Relaxed structures: HfZrNi4

In HfZrNi4, every Ni atom was replaced by Co, Cu or Pd. Each began in the structure of HfZrNi4, and the atoms and the lattice relaxed within its symmetry.

HfZrNi4 (F-43m), relaxed in TM (VASP):
{"group": "F-43m", "cell": {"a": 6.868}, "sites": [["Hf", "4a", 0, 0, 0], ["Ni", "16e", 0.1253, 0.1253, 0.6253], ["Zr", "4c", 0.25, 0.25, 0.25]]}

HfZrNi4 (F-43m), relaxed in HSEsol (our DFT code):
{"group": "F-43m", "cell": {"a": 6.831}, "sites": [["Hf", "4a", 0, 0, 0], ["Ni", "16e", 0.1252, 0.1252, 0.6252], ["Zr", "4c", 0.25, 0.25, 0.25]]}

HfZrNi4 (F-43m), relaxed in vdW-DF (SIESTA):
{"group": "F-43m", "cell": {"a": 7.035}, "sites": [["Hf", "4a", 0, 0, 0], ["Ni", "16e", 0.1251, 0.1251, 0.6251], ["Zr", "4c", 0.25, 0.25, 0.25]]}

HfZrCo4 (F-43m), relaxed in TM (VASP):
{"group": "F-43m", "cell": {"a": 6.805}, "sites": [["Co", "16e", 0.1254, 0.1254, 0.6254], ["Hf", "4a", 0, 0, 0], ["Zr", "4c", 0.25, 0.25, 0.25]]}

HfZrCo4 (F-43m), relaxed in HSEsol (our DFT code):
{"group": "F-43m", "cell": {"a": 6.739}, "sites": [["Co", "16e", 0.1257, 0.1257, 0.6257], ["Hf", "4a", 0, 0, 0], ["Zr", "4c", 0.25, 0.25, 0.25]]}

HfZrCo4 (F-43m), relaxed in vdW-DF (SIESTA):
{"group": "F-43m", "cell": {"a": 6.963}, "sites": [["Co", "16e", 0.1254, 0.1254, 0.6254], ["Hf", "4a", 0, 0, 0], ["Zr", "4c", 0.25, 0.25, 0.25]]}

HfZrCu4 (F-43m), unstable to distortion according to a learned potential, relaxed in PBEsol (our DFT code):
{"group": "F-43m", "cell": {"a": 7.018}, "sites": [["Cu", "16e", 0.1249, 0.1249, 0.6249], ["Hf", "4a", 0, 0, 0], ["Zr", "4c", 0.25, 0.25, 0.25]]}

HfZrCu4 (F-43m), unstable to distortion according to a learned potential, relaxed in TM (VASP):
{"group": "F-43m", "cell": {"a": 7.02}, "sites": [["Cu", "16e", 0.1247, 0.1247, 0.6247], ["Hf", "4a", 0, 0, 0], ["Zr", "4c", 0.25, 0.25, 0.25]]}

HfZrCu4 (F-43m), unstable to distortion according to a learned potential, relaxed in HSEsol (our DFT code):
{"group": "F-43m", "cell": {"a": 7.048}, "sites": [["Cu", "16e", 0.1248, 0.1248, 0.6248], ["Hf", "4a", 0, 0, 0], ["Zr", "4c", 0.25, 0.25, 0.25]]}

HfZrCu4 (F-43m), unstable to distortion according to a learned potential, relaxed in vdW-DF (SIESTA):
{"group": "F-43m", "cell": {"a": 7.232}, "sites": [["Cu", "16e", 0.1249, 0.1249, 0.6249], ["Hf", "4a", 0, 0, 0], ["Zr", "4c", 0.25, 0.25, 0.25]]}

HfZrPd4 (F-43m), unstable to distortion according to a learned potential, relaxed in PBEsol (our DFT code):
{"group": "F-43m", "cell": {"a": 7.38}, "sites": [["Hf", "4a", 0, 0, 0], ["Pd", "16e", 0.125, 0.125, 0.625], ["Zr", "4c", 0.25, 0.25, 0.25]]}

HfZrPd4 (F-43m), unstable to distortion according to a learned potential, relaxed in TM (VASP):
{"group": "F-43m", "cell": {"a": 7.402}, "sites": [["Hf", "4a", 0, 0, 0], ["Pd", "16e", 0.1251, 0.1251, 0.6251], ["Zr", "4c", 0.25, 0.25, 0.25]]}

HfZrPd4 (F-43m), unstable to distortion according to a learned potential, relaxed in HSEsol (our DFT code):
{"group": "F-43m", "cell": {"a": 7.368}, "sites": [["Hf", "4a", 0, 0, 0], ["Pd", "16e", 0.125, 0.125, 0.625], ["Zr", "4c", 0.25, 0.25, 0.25]]}

HfZrPd4 (F-43m), unstable to distortion according to a learned potential, relaxed in vdW-DF (SIESTA):
{"group": "F-43m", "cell": {"a": 7.576}, "sites": [["Hf", "4a", 0, 0, 0], ["Pd", "16e", 0.125, 0.125, 0.625], ["Zr", "4c", 0.25, 0.25, 0.25]]}

HfZrPd4 (F-43m), held on the lattice of HfZrNi4, relaxed in r2SCAN (our DFT code):
{"group": "F-43m", "cell": {"a": 6.89}, "sites": [["Hf", "4a", 0, 0, 0], ["Pd", "16e", 0.125, 0.125, 0.625], ["Zr", "4c", 0.25, 0.25, 0.25]]}

HfZrPd4 (F-43m), held on the lattice of HfZrNi4, relaxed in PBEsol (our DFT code):
{"group": "F-43m", "cell": {"a": 6.854}, "sites": [["Hf", "4a", 0, 0, 0], ["Pd", "16e", 0.125, 0.125, 0.625], ["Zr", "4c", 0.25, 0.25, 0.25]]}

HfZrPd4 (F-43m), held on the lattice of HfZrNi4, relaxed in TM (VASP):
{"group": "F-43m", "cell": {"a": 6.869}, "sites": [["Hf", "4a", 0, 0, 0], ["Pd", "16e", 0.125, 0.125, 0.625], ["Zr", "4c", 0.25, 0.25, 0.25]]}

HfZrPd4 (F-43m), held on the lattice of HfZrNi4, relaxed in HSEsol (our DFT code):
{"group": "F-43m", "cell": {"a": 6.831}, "sites": [["Hf", "4a", 0, 0, 0], ["Pd", "16e", 0.125, 0.125, 0.625], ["Zr", "4c", 0.25, 0.25, 0.25]]}

HfZrPd4 (F-43m), held on the lattice of HfZrNi4, relaxed in vdW-DF (SIESTA):
{"group": "F-43m", "cell": {"a": 7.035}, "sites": [["Hf", "4a", 0, 0, 0], ["Pd", "16e", 0.125, 0.125, 0.625], ["Zr", "4c", 0.25, 0.25, 0.25]]}
